Relaxed structures: MoAu5

Biaxial strain was applied to MoAu5 in the (001) plane. Positive strain is tensile. The atoms and the rest of the lattice relaxed, so that the only stress is the imposed one.

MoAu5 (P2/m), -1.6% biaxial strain in the (001) plane, spin-polarized, relaxed in PBEsol:
{"group": "P2/m", "cell": {"a": 4.2, "b": 3.974, "c": 6.377, "beta": 109.16}, "sites": [["Au", "1e", 0.5, 0.5, 0], ["Au", "2m", 0.3361, 0, 0.6726], ["Au", "2n", 0.1636, 0.5, 0.3271], ["Mo", "1a", 0, 0, 0]]}

MoAu5 (P2/m), -0.8% biaxial strain in the (001) plane, spin-polarized, relaxed in PBEsol:
{"group": "P2/m", "cell": {"a": 4.234, "b": 4.006, "c": 6.312, "beta": 109.56}, "sites": [["Au", "1e", 0.5, 0.5, 0], ["Au", "2m", 0.3365, 0, 0.6727], ["Au", "2n", 0.1632, 0.5, 0.3274], ["Mo", "1a", 0, 0, 0]]}

MoAu5 (P2/m), +0.8% biaxial strain in the (001) plane, spin-polarized, relaxed in PBEsol:
{"group": "P2/m", "cell": {"a": 4.303, "b": 4.07, "c": 6.179, "beta": 110.27}, "sites": [["Au", "1e", 0.5, 0.5, 0], ["Au", "2m", 0.3363, 0, 0.6722], ["Au", "2n", 0.1632, 0.5, 0.3275], ["Mo", "1a", 0, 0, 0]]}

MoAu5 (P2/m), +1.6% biaxial strain in the (001) plane, spin-polarized, relaxed in PBEsol:
{"group": "P2/m", "cell": {"a": 4.337, "b": 4.103, "c": 6.115, "beta": 110.69}, "sites": [["Au", "1e", 0.5, 0.5, 0], ["Au", "2m", 0.3362, 0, 0.672], ["Au", "2n", 0.1634, 0.5, 0.3278], ["Mo", "1a", 0, 0, 0]]}

MoAu5 (P2/m), +1.6% biaxial strain in the (001) plane, other dimensions held, spin-polarized, relaxed in PBEsol:
{"group": "P2/m", "cell": {"a": 4.337, "b": 4.103, "c": 6.255, "beta": 110.16}, "sites": [["Au", "1e", 0.5, 0.5, 0], ["Au", "2m", 0.3365, 0, 0.6726], ["Au", "2n", 0.1628, 0.5, 0.3265], ["Mo", "1a", 0, 0, 0]]}
